Relaxed structures: Hf2Sn3S10

In Hf2Sn3S10, every Hf atom was replaced by Ti or Zr. Each began in the structure of Hf2Sn3S10, and the atoms and the lattice relaxed within its symmetry.

Hf2Sn3S10 (P-3m1), relaxed in vdW-DF3-opt1 (Quantum ESPRESSO):
{"group": "P-3m1", "cell": {"a": 3.642, "c": 29.119}, "sites": [["Hf", "2c", 0, 0, 0.1997], ["S", "2d", "1/3", "2/3", 0.051], ["S", "2d", "1/3", "2/3", 0.249], ["S", "2d", "1/3", "2/3", 0.4505], ["S", "2d", "1/3", "2/3", 0.6516], ["S", "2d", "1/3", "2/3", 0.8496], ["Sn", "1a", 0, 0, 0], ["Sn", "2c", 0, 0, 0.3995]]}

Hf2Sn3S10 (P-3m1), relaxed in HSE06+D3(BJ) (our DFT code):
{"group": "P-3m1", "cell": {"a": 3.613, "c": 28.585}, "sites": [["Hf", "2c", 0, 0, 0.1997], ["S", "2d", "1/3", "2/3", 0.0509], ["S", "2d", "1/3", "2/3", 0.25], ["S", "2d", "1/3", "2/3", 0.4504], ["S", "2d", "1/3", "2/3", 0.6514], ["S", "2d", "1/3", "2/3", 0.8505], ["Sn", "1a", 0, 0, 0], ["Sn", "2c", 0, 0, 0.3995]]}

Hf2Sn3S10 (P-3m1), relaxed in LDA (SIESTA):
{"group": "P-3m1", "cell": {"a": 3.611, "c": 27.947}, "sites": [["Hf", "2c", 0, 0, 0.2], ["S", "2d", "1/3", "2/3", 0.0537], ["S", "2d", "1/3", "2/3", 0.2508], ["S", "2d", "1/3", "2/3", 0.4538], ["S", "2d", "1/3", "2/3", 0.6535], ["S", "2d", "1/3", "2/3", 0.8507], ["Sn", "1a", 0, 0, 0], ["Sn", "2c", 0, 0, 0.4001]]}

Ti2Sn3S10 (P-3m1), relaxed in rVV10 (our DFT code):
{"group": "P-3m1", "cell": {"a": 3.632, "c": 29.006}, "sites": [["S", "2d", "1/3", "2/3", 0.0526], ["S", "2d", "1/3", "2/3", 0.2445], ["S", "2d", "1/3", "2/3", 0.4493], ["S", "2d", "1/3", "2/3", 0.6559], ["S", "2d", "1/3", "2/3", 0.848], ["Sn", "1a", 0, 0, 0], ["Sn", "2c", 0, 0, 0.3967], ["Ti", "2c", 0, 0, 0.1982]]}

Ti2Sn3S10 (P-3m1), relaxed in vdW-DF3-opt1 (Quantum ESPRESSO):
{"group": "P-3m1", "cell": {"a": 3.564, "c": 28.781}, "sites": [["S", "2d", "1/3", "2/3", 0.0526], ["S", "2d", "1/3", "2/3", 0.2449], ["S", "2d", "1/3", "2/3", 0.449], ["S", "2d", "1/3", "2/3", 0.6562], ["S", "2d", "1/3", "2/3", 0.8484], ["Sn", "1a", 0, 0, 0], ["Sn", "2c", 0, 0, 0.3964], ["Ti", "2c", 0, 0, 0.1982]]}

Ti2Sn3S10 (P-3m1), relaxed in HSE06+D3(BJ) (our DFT code):
{"group": "P-3m1", "cell": {"a": 3.527, "c": 28.311}, "sites": [["S", "2d", "1/3", "2/3", 0.0525], ["S", "2d", "1/3", "2/3", 0.2455], ["S", "2d", "1/3", "2/3", 0.4493], ["S", "2d", "1/3", "2/3", 0.6558], ["S", "2d", "1/3", "2/3", 0.8488], ["Sn", "1a", 0, 0, 0], ["Sn", "2c", 0, 0, 0.3967], ["Ti", "2c", 0, 0, 0.1983]]}

Ti2Sn3S10 (P-3m1), relaxed in LDA (SIESTA):
{"group": "P-3m1", "cell": {"a": 3.539, "c": 27.611}, "sites": [["S", "2d", "1/3", "2/3", 0.0553], ["S", "2d", "1/3", "2/3", 0.2466], ["S", "2d", "1/3", "2/3", 0.4519], ["S", "2d", "1/3", "2/3", 0.6586], ["S", "2d", "1/3", "2/3", 0.8499], ["Sn", "1a", 0, 0, 0], ["Sn", "2c", 0, 0, 0.3967], ["Ti", "2c", 0, 0, 0.1983]]}

Zr2Sn3S10 (P-3m1), relaxed in rVV10 (our DFT code):
{"group": "P-3m1", "cell": {"a": 3.725, "c": 29.195}, "sites": [["S", "2d", "1/3", "2/3", 0.0512], ["S", "2d", "1/3", "2/3", 0.2495], ["S", "2d", "1/3", "2/3", 0.4509], ["S", "2d", "1/3", "2/3", 0.6514], ["S", "2d", "1/3", "2/3", 0.8498], ["Sn", "1a", 0, 0, 0], ["Sn", "2c", 0, 0, 0.3997], ["Zr", "2c", 0, 0, 0.1998]]}

Zr2Sn3S10 (P-3m1), relaxed in vdW-DF3-opt1 (Quantum ESPRESSO):
{"group": "P-3m1", "cell": {"a": 3.658, "c": 28.982}, "sites": [["S", "2d", "1/3", "2/3", 0.0511], ["S", "2d", "1/3", "2/3", 0.2501], ["S", "2d", "1/3", "2/3", 0.4507], ["S", "2d", "1/3", "2/3", 0.6515], ["S", "2d", "1/3", "2/3", 0.8503], ["Sn", "1a", 0, 0, 0], ["Sn", "2c", 0, 0, 0.3996], ["Zr", "2c", 0, 0, 0.1999]]}

Zr2Sn3S10 (P-3m1), relaxed in HSE06+D3(BJ) (our DFT code):
{"group": "P-3m1", "cell": {"a": 3.623, "c": 28.456}, "sites": [["S", "2d", "1/3", "2/3", 0.051], ["S", "2d", "1/3", "2/3", 0.2504], ["S", "2d", "1/3", "2/3", 0.4503], ["S", "2d", "1/3", "2/3", 0.6517], ["S", "2d", "1/3", "2/3", 0.8511], ["Sn", "1a", 0, 0, 0], ["Sn", "2c", 0, 0, 0.3993], ["Zr", "2c", 0, 0, 0.1997]]}

Zr2Sn3S10 (P-3m1), relaxed in LDA (SIESTA):
{"group": "P-3m1", "cell": {"a": 3.63, "c": 27.846}, "sites": [["S", "2d", "1/3", "2/3", 0.0536], ["S", "2d", "1/3", "2/3", 0.2519], ["S", "2d", "1/3", "2/3", 0.4541], ["S", "2d", "1/3", "2/3", 0.6532], ["S", "2d", "1/3", "2/3", 0.8516], ["Sn", "1a", 0, 0, 0], ["Sn", "2c", 0, 0, 0.4004], ["Zr", "2c", 0, 0, 0.2002]]}

Ti2Sn3S10 (P-3m1), held on the lattice of Hf2Sn3S10, relaxed in r2SCAN+D3(BJ) (our DFT code):
{"group": "P-3m1", "cell": {"a": 3.647, "c": 29.613}, "sites": [["S", "2d", "1/3", "2/3", 0.0496], ["S", "2d", "1/3", "2/3", 0.2422], ["S", "2d", "1/3", "2/3", 0.4459], ["S", "2d", "1/3", "2/3", 0.6533], ["S", "2d", "1/3", "2/3", 0.846], ["Sn", "1a", 0, 0, 0], ["Sn", "2c", 0, 0, 0.3963], ["Ti", "2c", 0, 0, 0.1981]]}

Ti2Sn3S10 (P-3m1), held on the lattice of Hf2Sn3S10, relaxed in rVV10 (our DFT code):
{"group": "P-3m1", "cell": {"a": 3.709, "c": 29.302}, "sites": [["S", "2d", "1/3", "2/3", 0.0514], ["S", "2d", "1/3", "2/3", 0.243], ["S", "2d", "1/3", "2/3", 0.4479], ["S", "2d", "1/3", "2/3", 0.6548], ["S", "2d", "1/3", "2/3", 0.8465], ["Sn", "1a", 0, 0, 0], ["Sn", "2c", 0, 0, 0.3966], ["Ti", "2c", 0, 0, 0.1982]]}

Ti2Sn3S10 (P-3m1), held on the lattice of Hf2Sn3S10, relaxed in vdW-DF3-opt1 (Quantum ESPRESSO):
{"group": "P-3m1", "cell": {"a": 3.642, "c": 29.118}, "sites": [["S", "2d", "1/3", "2/3", 0.0512], ["S", "2d", "1/3", "2/3", 0.243], ["S", "2d", "1/3", "2/3", 0.4472], ["S", "2d", "1/3", "2/3", 0.6552], ["S", "2d", "1/3", "2/3", 0.847], ["Sn", "1a", 0, 0, 0], ["Sn", "2c", 0, 0, 0.396], ["Ti", "2c", 0, 0, 0.198]]}

Ti2Sn3S10 (P-3m1), held on the lattice of Hf2Sn3S10, relaxed in HSE06+D3(BJ) (our DFT code):
{"group": "P-3m1", "cell": {"a": 3.613, "c": 28.582}, "sites": [["S", "2d", "1/3", "2/3", 0.0511], ["S", "2d", "1/3", "2/3", 0.2438], ["S", "2d", "1/3", "2/3", 0.4477], ["S", "2d", "1/3", "2/3", 0.6545], ["S", "2d", "1/3", "2/3", 0.8473], ["Sn", "1a", 0, 0, 0], ["Sn", "2c", 0, 0, 0.3966], ["Ti", "2c", 0, 0, 0.1982]]}

Ti2Sn3S10 (P-3m1), held on the lattice of Hf2Sn3S10, relaxed in LDA (SIESTA):
{"group": "P-3m1", "cell": {"a": 3.611, "c": 27.944}, "sites": [["S", "2d", "1/3", "2/3", 0.0539], ["S", "2d", "1/3", "2/3", 0.245], ["S", "2d", "1/3", "2/3", 0.4504], ["S", "2d", "1/3", "2/3", 0.6574], ["S", "2d", "1/3", "2/3", 0.8483], ["Sn", "1a", 0, 0, 0], ["Sn", "2c", 0, 0, 0.3965], ["Ti", "2c", 0, 0, 0.1983]]}
